Trigonal BaSr2Fe2PbO9 from first principles

This crystal was derived from Ba3Fe2PbO9 (P-3m1) by replacing 66.7% of the Ba by Sr in an ordered pattern.

Method
We optimised the atoms and lattice with plane-wave r2SCAN in VASP, keeping the symmetry. For comparison we relaxed it with PBEsol (VASP) and the machine-learned potential SevenNet-l3i5.

Computing times, on virtual CPUs of a shared Intel Xeon server
Method | k-points | One run
r2SCAN (VASP) | 7×7×5 | not given
PBEsol (VASP) | 7×7×5 | not given
TM (VASP) | 7×7×5 | not given
HSE06 (VASP) | 4×4×3 | not given
SevenNet-l3i5 | n/a | 2.5 s on 1 CPU
PBEsol+DMFT (w2dynamics) | 8×8×6 | 6.7 min on 8 CPUs
One run is the wall time to compute the 15-atom cell from scratch, at fixed geometry with those k-points, plus any analysis of its bands, orbitals and charges, which differs between methods. DMFT's k-points and times are for primitive cells, which can have fewer atoms, and one run covers its bands and all the iterations of its loop.

A machine-learned potential finds that this structure, once disturbed, distorts and gains at least 7 meV per atom. r2SCAN tends to overstate a metal's moments. The density of states is a broadened average over interpolated bands, and can be 20% or more from the value at the Fermi level itself. Bulk BaSr2Fe2PbO9 was computed with parallel spins. At its relaxed geometry under PBEsol, one antiparallel start ends about 40 meV per magnetic atom higher, and no other order was tried.

Structure
The crystal is trigonal (P-3m1). Its primitive cell in extended XYZ format, in Å:
15
Lattice="5.6571 0 0 -2.8286 4.8992 0 0 0 6.9198" pbc="T T T"
O 2.829 0 0
O -1.414 2.45 0
O 1.414 2.45 0
O -1.325 4.031 4.683
O 4.153 0.868 2.237
O 0 1.736 4.683
O 2.829 3.163 2.237
O 1.325 4.031 4.683
O 1.504 0.868 2.237
Fe 0 3.266 5.824
Fe 2.829 1.633 1.096
Ba 0 0 0
Sr 0 3.266 2.256
Sr 2.829 1.633 4.664
Pb 0 0 3.46

Properties
Formation energy (eV/atom): r2SCAN gives −2.107, PBEsol gives −1.924
Spin moment per atom (μB): r2SCAN gives 0.53, PBEsol gives 0.48
Volume per atom (Å³): r2SCAN gives 12.79, PBEsol gives 12.53, SevenNet-l3i5 gives 13.53
Density of states within 0.4 eV of E_F (states/eV per atom): r2SCAN gives 0.11, PBEsol gives 0.30

It has no band gap in r2SCAN, and the states at the Fermi level are mainly O p and Fe d. Dynamical mean-field theory (PBEsol+DMFT in w2dynamics; U = 7.2 eV and J = 0.82 eV on Fe d; a static U of 8 eV on O p) describes the paramagnet at 600 K. Such results depend on U and J, and some true Mott insulators stay metals. The paramagnet is a bad metal, in which d electrons of Fe scatter too strongly to form quasiparticles, so it has no mass enhancement. It has unscreened d moments of up to 3.8 μB.

Stability
At 0 K, SevenNet-l3i5 finds it unstable, with imaginary vibration at the zone centre (down to 138i cm⁻¹).